RhGeO4 (Cmmm)

The starting structure is a calculated one from the Open Quantum Materials Database.

Method
We optimised the atoms and lattice with plane-wave r2SCAN in our DFT code, keeping the symmetry. For comparison we relaxed it with the hybrid HSE06 (our DFT code), PBEsol (our DFT code) and the machine-learned potential MACE-MPA-0.

Computing times, on virtual CPUs of a shared AMD EPYC server
Method | k-points | One run
r2SCAN (our DFT code) | 8×8×12 | 49 s on 1 CPU
r2SCAN (VASP) | 8×8×12 | not given
PBEsol (our DFT code) | 8×8×12 | 30 s on 1 CPU
TPSS (VASP) | 8×8×12 | not given
HSE06 (our DFT code) | 7×7×10 | 98 s on 2 CPUs
MACE-MPA-0 | n/a | under 1 s on 1 CPU
PBEsol+DMFT (w2dynamics) | 16×10×10 | not given
One run is the wall time to compute the 6-atom cell from scratch, at fixed geometry with those k-points, plus any analysis of its bands, orbitals and charges, which differs between methods. DMFT's k-points and times are for primitive cells, which can have fewer atoms, and one run covers its bands and all the iterations of its loop.

HSE06 tends to make a metal's bands too wide and its moments too large, so a GGA is often nearer to measurement. The density of states is a broadened average over interpolated bands, and can be 20% or more from the value at the Fermi level itself.

Structure
The crystal is orthorhombic (Cmmm). Its primitive cell in extended XYZ format, in Å:
6
Lattice="-3.1626 3.1569 0 3.1626 3.1569 0 0 0 -2.9796" pbc="T T T"
O 0 1.274 -1.49
O 0 5.04 -1.49
O -1.186 3.157 0
O 1.186 3.157 0
Ge 0 3.157 -1.49
Rh 0 0 0

Properties
Property | r2SCAN | HSE06 | PBEsol | MACE-MPA-0
Formation energy (eV/atom) | −1.311 | −1.142 | −1.250 | −1.274
Volume per atom (Å³) | 9.92 | 9.80 | 9.92 | 10.42
Bulk modulus (GPa) | n/a | 267 | 246 | n/a
Density of states at E_F (states/eV per atom) | 0.48 | 0.32 | 0.48 | n/a
Shear modulus (GPa) | n/a | 120 | 109 | n/a
Debye temperature from elasticity (K) | n/a | 654 | 626 | n/a
Highest phonon at Γ (cm⁻¹) | 818 | 839 | 794 | 679

It has no band gap in r2SCAN, and the states at the Fermi level are mainly Rh d and O p. It has none in HSE06 either. The hybrid MN12-SX in the program VASP has no result, as it failed a test of convergence. Dynamical mean-field theory (PBEsol+DMFT in w2dynamics; U = 4.5 eV and J = 0.67 eV on Rh d; a static U of 8 eV on O p) describes the paramagnet at 600 K. Such results depend on U and J, and some true Mott insulators stay metals. The paramagnet is a Fermi liquid. It has a mass enhancement of 1.6 and no large unscreened d moment.

Stability
At 0 K, r2SCAN finds no imaginary vibration at the zone centre, though MACE-MPA-0 finds almost no stiffness against one strain.